BaOCl (C2/m)

BaOCl was derived from BaSF (C2/m) by replacing F by Cl, then replacing S by O.

Method
The geometry is from r2SCAN (VASP, 520 eV cutoff) under symmetry constraints. Single-point runs followed with the hybrid sX-LDA (VASP). Values from PBEsol (VASP) follow a separate relaxation.

Computing times, on virtual CPUs of a shared Intel Xeon server
Method | k-points | One run
r2SCAN (VASP) | 6×6×3 | 5 min on 1 CPU
PBEsol (VASP) | 6×6×3 | 3.4 min on 1 CPU
r2SCAN+rVV10 (VASP) | 6×6×3 | 12 min on 1 CPU
sX-LDA (VASP) | 3×3×2 | 4 min on 4 CPUs
One run is the wall time to compute the 6-atom cell from scratch, at fixed geometry with those k-points, plus any analysis of its bands, orbitals and charges, which differs between methods.

An atom moved by 0.9 Å as the cell relaxed, so its bonds may not be those that it was built with. The cell's proportions changed by 67% as it relaxed. A machine-learned potential finds that this structure, once disturbed, distorts and gains at least 151 meV per atom. sX-LDA is the LDA with full exact exchange under Thomas-Fermi (exponential) screening. This is VASP's form of it, with one range for all crystals, so its errors needn't be those of other published forms. sX-LDA typically makes a semiconductor's gap 0.5 eV too narrow.

Structure
data_BaOCl
_symmetry_space_group_name_H-M 'C2/m'
_symmetry_Int_Tables_number 12
_cell_length_a 7.673
_cell_length_b 7.762
_cell_length_c 7.592
_cell_angle_alpha 90
_cell_angle_beta 102.43
_cell_angle_gamma 90
loop_
_atom_site_label
_atom_site_fract_x
_atom_site_fract_y
_atom_site_fract_z
Cl1 0 0.2462 0
O1 0.4198 0 0.5439
Ba1 0.306 0 0.2187

Ba has 4 Cl at 3.15 to 3.20 and 2 O at 2.44 to 2.46 Å.

Properties
Method | Band gap (eV) | Formation energy (eV/atom) | Volume per atom (Å³) | Harmonic-mean electron mass (m_e)
r2SCAN | 2.70 | −2.280 | 36.80 | 0.816
sX-LDA | 3.33 | n/a | n/a | n/a
PBEsol | 2.31 | −2.111 | 36.86 | 0.749

In r2SCAN the gap is indirect; the valence edge is mainly O p. The hybrid HSE06 in the program VASP has no result, as it relaxes the crystal to another structure. The machine-learned potential SevenNet-l3i5 has no result, as it relaxes the crystal to another structure.